Crystal record: InAl4P4As (R3m)

The starting structure is that of AlP (F-43m), with 1/5 of the Al replaced by In and 1/5 of the P replaced by As in one ordered arrangement.

How was it computed?
Our DFT code relaxed the cell in HSE06, with our DFT code's soft PAW datasets, plane waves to 420 eV, Gaussian smearing of 0.02 eV. A copy was also relaxed with r2SCAN (our DFT code) and the machine-learned potential PET-OMAD-S+D3(BJ).

Computing times, on virtual CPUs of a shared AMD EPYC server
Method | k-points | One run
HSE06 (our DFT code) | 7×7×7 | 85 s on 8 CPUs
HSE06 (VASP) | 4×4×4 | not given
r2SCAN (our DFT code) | 7×7×7 | 93 s on 1 CPU
LAK (VASP) | 7×7×7 | not given
HISS (our DFT code) | 4×4×4 | 49 s on 2 CPUs
PET-OMAD-S+D3(BJ) | n/a | under 1 s on 1 CPU
One run is the wall time to compute the 10-atom cell from scratch, at fixed geometry with those k-points, plus any analysis of its bands, orbitals and charges, which differs between methods. Semilocal runs correct the energies, forces and stresses of HSE06 (VASP) for a coarse k-mesh, and a single run's time leaves them out.

The formation energy's elemental references include orthorhombic P.

Where are the atoms?
The crystal is trigonal (R3m). Its primitive cell in extended XYZ format, in Å:
10
Lattice="-1.9794 3.4285 0 1.9794 3.4285 0 1.9794 -1.1428 -16.1826" pbc="T T T"
Al 1.979 3.429 -0.035
Al 0 4.571 -3.159
Al 1.979 3.429 -9.791
Al 1.979 1.143 -12.909
P 0 4.571 -0.785
P 0 2.286 -3.905
P 1.979 3.429 -7.436
P 1.979 1.143 -10.538
As 0 2.286 -13.762
In 0 2.286 -6.456

What is known of its stability?
At 0 K, PBEsol in our DFT code finds no imaginary vibration at the zone centre.

What does the calculation predict?
Property | Method and value
Band gap (eV) | HSE06 gives 1.90, r2SCAN gives 1.56
Formation energy (eV/atom) | HSE06 gives −0.614, r2SCAN gives −0.631, PET-OMAD-S+D3(BJ) gives −0.394
Volume per atom (Å³) | HSE06 gives 21.96, r2SCAN gives 21.99, PET-OMAD-S+D3(BJ) gives 21.30
Bulk modulus (GPa) | PET-OMAD-S+D3(BJ) gives 80

In HSE06 the gap is indirect; the valence edge is mainly P p; the conduction edge is mainly Al p and P s. HLE16 in the program VASP disagrees on the band gap, giving 2.52 eV.